Relaxed structures: CuSbF4

In CuSbF4 at 8 GPa, every Sb atom was replaced by P, As or Bi. Each began in the structure of CuSbF4, and the atoms and the lattice relaxed at 8 GPa within its symmetry.

CuPF4 (Cmmm), at 8 GPa, spin-polarized, relaxed in PBEsol (GPAW) (doubtful):
{"group": "Cmmm", "cell": {"a": 6.357, "b": 6.48, "c": 3.368}, "sites": [["Cu", "2a", 0, 0, 0], ["F", "4h", 0.2109, 0, 0.5], ["F", "4i", 0, 0.3065, 0], ["P", "2c", 0, 0.5, 0.5]]}

CuAsF4 (Cmmm), at 8 GPa, spin-polarized, relaxed in PBEsol (GPAW) (doubtful):
{"group": "Cmmm", "cell": {"a": 6.513, "b": 6.653, "c": 3.385}, "sites": [["As", "2c", 0, 0.5, 0.5], ["Cu", "2a", 0, 0, 0], ["F", "4h", 0.1965, 0, 0.5], ["F", "4i", 0, 0.3052, 0]]}

CuBiF4 (Cmmm), at 8 GPa, relaxed in PBEsol (GPAW) (doubtful):
{"group": "Cmmm", "cell": {"a": 6.356, "b": 6.825, "c": 3.845}, "sites": [["Bi", "2c", 0, 0.5, 0.5], ["Cu", "2a", 0, 0, 0], ["F", "4g", 0.1989, 0.5, 0], ["F", "4j", 0, 0.1795, 0.5]]}
